Relaxed structures from a DFT study of Sn on Te's site in ZnTe (F-43m)

They can include metastable forms and reference structures, such as a clean host or a free molecule. Learned potentials proposed many of the starting structures, and made any amorphous part.

A periodic cell (SnTe26Zn27, charge -1, net moment 1 μB), relaxed in DD-RSH-CAM:
54
Lattice="9.1221 0 -9.1221 0 9.1221 -9.1221 9.1221 9.1221 0" pbc="T T T"
Zn 9.158 9.124 -18.192
Sn 10.648 10.554 -16.745
Te 13.7 13.714 -16.71
Te 16.703 16.681 -16.738
Zn 6.116 9.116 -15.203
Zn 12.061 9.14 -15.199
Zn 15.159 12.142 -15.186
Zn 12.208 15.244 -15.179
Zn 18.219 15.206 -15.184
Te 13.678 10.585 -13.681
Te 7.67 10.659 -13.736
Te 10.706 13.691 -13.669
Te 16.697 13.661 -13.676
Te 10.634 7.551 -13.644
Te 13.698 16.771 -13.642
Zn 9.12 9.114 -12.162
Zn 6.086 12.093 -12.164
Zn 12.207 12.134 -12.159
Zn 9.155 15.185 -12.18
Zn 6.078 6.078 -12.147
Zn 3.035 9.154 -12.1
Zn 18.22 12.142 -12.147
Te 10.604 4.612 -10.691
Te 13.698 7.585 -10.655
Te 16.729 10.586 -10.651
Te 7.606 13.654 -10.673
Te 10.63 16.693 -10.655
Te 7.551 7.653 -10.63
Te 10.646 10.632 -10.636
Te 4.475 10.724 -10.562
Te 13.688 13.669 -10.62
Zn 9.104 6.126 -9.152
Zn 3.051 6.115 -9.115
Zn 12.178 9.112 -9.126
Zn 6 9.162 -9.098
Zn 15.236 12.127 -9.145
Zn 9.126 12.173 -9.114
Zn 6.096 15.183 -9.142
Zn 11.976 3.186 -8.977
Te 7.613 4.564 -7.637
Te 4.553 7.594 -7.558
Te 10.647 7.598 -7.599
Te 7.59 10.646 -7.598
Te 13.695 10.631 -7.599
Te 10.64 13.692 -7.596
Zn 9.237 3.121 -6.153
Zn 3.04 3.048 -6.088
Zn 6.1 6.071 -6.109
Zn 9.118 9.127 -6.08
Te 4.594 4.531 -4.568
Te 7.613 7.575 -4.568
Te 10.643 10.642 -4.559
Zn 3.076 6.068 -3.059
Zn 6.096 9.132 -3.055

A periodic cell (SnTe26Zn27, charge -1, net moment 1 μB), relaxed in r2SCAN+rVV10 with forces of up to 0.12 eV/Å left:
54
Lattice="9.1221 0 -9.1221 0 9.1221 -9.1221 9.1221 9.1221 0" pbc="T T T"
Zn 9.16 9.177 -18.161
Sn 10.669 10.587 -16.737
Te 13.696 13.697 -16.718
Te 16.702 16.695 -16.734
Zn 9.109 6.103 -15.189
Zn 12.089 9.17 -15.236
Zn 15.181 12.162 -15.184
Zn 12.174 15.207 -15.197
Zn 15.203 18.227 -15.215
Te 10.652 7.573 -13.664
Te 7.627 10.633 -13.721
Te 13.682 10.601 -13.691
Te 10.651 13.68 -13.686
Te 16.717 13.671 -13.679
Te 13.674 16.735 -13.668
Zn 6.078 6.082 -12.162
Zn 12.165 6.084 -12.162
Zn 9.133 9.113 -12.172
Zn 15.209 9.156 -12.168
Zn 6.083 12.143 -12.164
Zn 12.186 12.154 -12.191
Zn 9.148 15.21 -12.171
Zn 9.104 3.039 -12.138
Zn 3.029 9.129 -12.124
Te 10.632 4.58 -10.662
Te 7.602 13.666 -10.66
Te 7.581 7.618 -10.645
Te 13.69 7.594 -10.649
Te 10.643 10.638 -10.65
Te 16.722 10.603 -10.647
Te 4.519 10.672 -10.601
Te 13.674 13.673 -10.645
Te 10.618 16.709 -10.648
Zn 15.215 12.151 -9.155
Zn 3.045 6.115 -9.13
Zn 9.117 6.094 -9.139
Zn 6.053 9.134 -9.11
Zn 12.169 9.125 -9.127
Zn 9.125 12.171 -9.119
Zn 6.086 15.202 -9.12
Zn 12.053 3.114 -9.013
Te 7.596 4.555 -7.628
Te 4.568 7.587 -7.586
Te 10.64 7.596 -7.603
Te 7.595 10.642 -7.6
Te 13.684 10.639 -7.605
Te 10.639 13.688 -7.601
Zn 3.038 3.05 -6.08
Zn 9.177 3.082 -6.138
Zn 6.093 6.087 -6.101
Zn 9.119 9.13 -6.075
Te 4.574 4.549 -4.564
Te 7.601 7.589 -4.565
Te 10.64 10.641 -4.553
